Crystal record: Pb2SeCTe5 (P3m1)

This crystal was derived from Ge2SeCTe5 (P3m1; itself made from Ge2As2Te5 by substitution) by replacing Ge by Pb.

We optimised the atoms and lattice with plane-wave rev-vdW-DF2 in VASP, keeping the symmetry.

Computing times, on virtual CPUs of a shared server
Method | k-points | One run
rev-vdW-DF2 (VASP) | 10×10×2 | not given
r2SCAN (GPAW) | 10×10×2 | 9.1 min on 8 CPUs
One run is the wall time to compute the 9-atom cell from scratch, at fixed geometry with those k-points, plus any analysis of its bands, orbitals and charges, which differs between methods.

An atom moved by 0.8 Å as the cell relaxed, so its bonds may not be those that it was built with. A machine-learned potential finds that this structure, once disturbed, distorts and gains at least 136 meV per atom. The formation energy's elemental references include diamond-cubic C.

data_Pb2SeCTe5
_symmetry_space_group_name_H-M 'P3m1'
_symmetry_Int_Tables_number 156
_cell_length_a 4.156
_cell_length_b 4.156
_cell_length_c 17.263
_cell_angle_alpha 90
_cell_angle_beta 90
_cell_angle_gamma 120
loop_
_atom_site_label
_atom_site_fract_x
_atom_site_fract_y
_atom_site_fract_z
C1 0 0 0.8264
Pb1 0.3333 0.6667 0.6302
Pb2 0.6667 0.3333 0.3749
Se1 0 0 0.1356
Te1 0.6667 0.3333 0.7741
Te2 0.3333 0.6667 0.9287
Te3 0.6667 0.3333 0.0384
Te4 0 0 0.5234
Te5 0.3333 0.6667 0.2683

Property | rev-vdW-DF2
Formation energy (eV/atom) | 0.375
Volume per atom (Å³) | 28.69

It has no band gap in rev-vdW-DF2.

In rev-vdW-DF2 it is unstable against its elements.